HfZr4WN6 (Pm)

HfZr4WN6 was built from HfZr4TiN6 (Pm; itself made from ZrN by substitution) by replacing Ti by W.

How was it computed?
The geometry is from PBEsol (VASP, 520 eV cutoff) under symmetry constraints. Values from the machine-learned potential MACE-MPA-0 follow a separate relaxation.

Computing times, on virtual CPUs of a shared server
Method | k-points | One run
PBEsol (VASP) | 6×10×4 | 2.4 min on 4 CPUs
r2SCAN (VASP) | 6×10×4 | 3.6 min on 8 CPUs
HSE06 (VASP) | 3×6×2 | 12 min on 16 CPUs
MACE-MPA-0 | n/a | under 1 s on 1 CPU
One run is the wall time to compute the 12-atom cell from scratch, at fixed geometry with those k-points, plus any analysis of its bands, orbitals and charges, which differs between methods.

The density of states is a broadened average over interpolated bands, and can be 20% or more from the value at the Fermi level itself.

Where are the atoms?
data_HfZr4WN6
_symmetry_space_group_name_H-M 'Pm'
_symmetry_Int_Tables_number 6
_cell_length_a 5.499
_cell_length_b 3.195
_cell_length_c 7.77
_cell_angle_alpha 90
_cell_angle_beta 90.24
_cell_angle_gamma 90
loop_
_atom_site_label
_atom_site_fract_x
_atom_site_fract_y
_atom_site_fract_z
N1 0.0091 0 0.9981
N2 0.6681 0 0.6675
N3 0.3272 0 0.3294
N4 0.4894 0.5 0.9966
N5 0.1694 0.5 0.6778
N6 0.8379 0.5 0.331
W1 0.3442 0 0.8307
Zr1 0.0013 0 0.5023
Zr2 0.6633 0 0.1655
Zr3 0.8242 0.5 0.8351
Zr4 0.4979 0.5 0.5058
Hf1 0.168 0.5 0.1603

What does the calculation predict?
Property | Method and value
Formation energy (eV/atom) | PBEsol gives −1.661, MACE-MPA-0 gives −1.479
Volume per atom (Å³) | PBEsol gives 11.37, MACE-MPA-0 gives 11.85
Bulk modulus (GPa) | MACE-MPA-0 gives 266
Density of states within 0.4 eV of E_F (states/eV per atom) | PBEsol gives 0.34

It has no band gap in PBEsol, and the states at the Fermi level are mainly Zr d and W d.

What is known of its stability?
At 0 K, MACE-MPA-0 finds it unstable, with imaginary vibration in a supercell of 24 atoms (down to 46i cm⁻¹).